Relaxed structures: Ti3Se4

Films of Ti3Se4 with (0001) faces were cut to different thicknesses. Each has the bulk's composition, and bare surfaces. The in-plane lattice was held at the bulk's, and all atoms relaxed.

Ti3Se4 (P63/m), relaxed in PBE (GPAW):
{"group": "P6_3/m", "cell": {"a": 9.924, "c": 3.563}, "sites": [["Se", "2c", "1/3", "2/3", 0.25], ["Se", "6h", 0.0506, 0.6996, 0.75], ["Ti", "6h", 0.1294, 0.4892, 0.75]]}

The (0001) surface of Ti3Se4 (P63/m), 3.6 Å film, relaxed in PBE (GPAW):
14
Lattice="9.9244 0 0 -4.9622 8.5948 0 0 0 14.7821" pbc="T T F"
Se 0 5.73 5.144
Se 3.542 0.956 6.45
Se 7.325 2.589 6.45
Se 4.019 5.049 6.45
Ti -0.964 4.385 7.03
Ti 1.647 5.567 7.03
Ti -0.683 7.237 7.03
Ti 5.645 1.357 7.752
Ti 3.315 3.027 7.752
Ti 5.926 4.21 7.752
Se 0.943 3.546 8.332
Se -2.363 6.006 8.332
Se 1.42 7.639 8.332
Se 4.962 2.865 9.638

The (0001) surface of Ti3Se4 (P63/m), 5.3 Å film, relaxed in PBE (GPAW):
21
Lattice="9.9244 0 0 -4.9622 8.5948 0 0 0 16.5643" pbc="T T F"
Se 4.026 0.428 6.103
Se 7.541 3.272 6.103
Se 3.32 4.894 6.103
Se 0 5.73 6.511
Ti 6.239 1.245 6.961
Ti 2.92 2.569 6.961
Ti 5.727 4.781 6.961
Se 0.782 2.667 8.282
Se 4.962 2.865 8.282
Ti -1.389 4.549 8.282
Ti 1.717 5.117 8.282
Se -3.044 6.584 8.282
Ti -0.328 7.523 8.282
Se 2.262 7.939 8.282
Ti 6.239 1.245 9.603
Ti 2.92 2.569 9.603
Ti 5.727 4.781 9.603
Se 0 5.73 10.053
Se 4.026 0.428 10.461
Se 7.541 3.272 10.461
Se 3.32 4.894 10.461

The (0001) surface of Ti3Se4 (P63/m), 7.1 Å film, relaxed in PBE (GPAW):
28
Lattice="9.9244 0 0 -4.9622 8.5948 0 0 0 18.3464" pbc="T T F"
Se 3.69 0.54 6.05
Se 7.612 2.926 6.05
Se 3.585 5.129 6.05
Se 0 5.73 6.326
Ti 5.88 1.304 6.911
Ti 3.151 2.851 6.911
Ti 5.855 4.44 6.911
Ti -1.176 4.262 8.094
Ti 1.86 5.445 8.094
Ti -0.683 7.483 8.094
Se 1.206 2.939 8.381
Se -3.02 6.081 8.381
Se 1.814 8.17 8.381
Se 4.962 2.865 8.561
Se 0 5.73 9.785
Se 3.148 0.425 9.965
Se 7.983 2.514 9.965
Se 3.756 5.656 9.965
Ti 5.645 1.112 10.252
Ti 3.103 3.15 10.252
Ti 6.139 4.333 10.252
Ti -0.893 4.155 11.436
Ti 1.811 5.744 11.436
Ti -0.918 7.291 11.436
Se 4.962 2.865 12.021
Se 1.377 3.465 12.296
Se -2.65 5.669 12.296
Se 1.272 8.055 12.296

The (0001) surface of Ti3Se4 (P63/m), 8.9 Å film, relaxed in PBE (GPAW):
35
Lattice="9.9244 0 0 -4.9622 8.5948 0 0 0 20.1285" pbc="T T F"
Se 3.738 0.506 6.092
Se 7.617 2.984 6.092
Se 3.532 5.105 6.092
Se 0 5.73 6.469
Ti 5.935 1.276 6.93
Ti 3.1 2.817 6.93
Ti 5.852 4.501 6.93
Ti -1.255 4.333 8.196
Ti 1.838 5.341 8.196
Ti -0.582 7.516 8.196
Se 1.061 2.864 8.273
Se -3.013 6.244 8.273
Se 1.951 8.082 8.273
Se 4.962 2.865 8.494
Se 3.321 0.362 10.064
Ti 5.848 1.015 10.064
Se 7.95 2.695 10.064
Ti 2.917 3.023 10.064
Ti 6.121 4.557 10.064
Se 3.616 5.538 10.064
Se 0 5.73 10.064
Se 4.962 2.865 11.634
Se 1.061 2.864 11.856
Ti -1.255 4.333 11.933
Ti 1.838 5.341 11.933
Se -3.013 6.244 11.856
Ti -0.582 7.516 11.933
Se 1.951 8.082 11.856
Ti 5.935 1.276 13.198
Ti 3.1 2.817 13.198
Ti 5.852 4.501 13.198
Se 0 5.73 13.66
Se 3.738 0.506 14.036
Se 7.617 2.984 14.036
Se 3.532 5.105 14.036
